Relaxed structures: Ti4Co7Ge6

The amount of Ru in Ti4Co7Ge6 was varied, by putting it in place of one Co atom (6-fold site) in cells of 34 and 17 atoms. In each cell the atoms and the lattice relaxed.

Ru substituting for Co (6-fold site) in Ti4Co7Ge6 (Im-3m), 7.14% Ru, relaxed in LDA (Quantum ESPRESSO):
{"group": "Pm-3m", "cell": {"a": 7.519}, "sites": [["Co", "1b", 0.5, 0.5, 0.5], ["Co", "12h", 0, 0.2522, 0.5], ["Ge", "6e", 0, 0, 0.3207], ["Ge", "6f", 0.189, 0.5, 0.5], ["Ru", "1a", 0, 0, 0], ["Ti", "8g", 0.2468, 0.2468, 0.2468]]}

Ru substituting for Co (6-fold site) in Ti4Co7Ge6 (Im-3m), 14.3% Ru, relaxed in LDA (Quantum ESPRESSO):
{"group": "Im-3m", "cell": {"a": 7.551}, "sites": [["Co", "12d", 0, 0.25, 0.5], ["Ge", "12e", 0, 0, 0.3194], ["Ru", "2a", 0, 0, 0], ["Ti", "8c", 0.25, 0.25, 0.25]]}
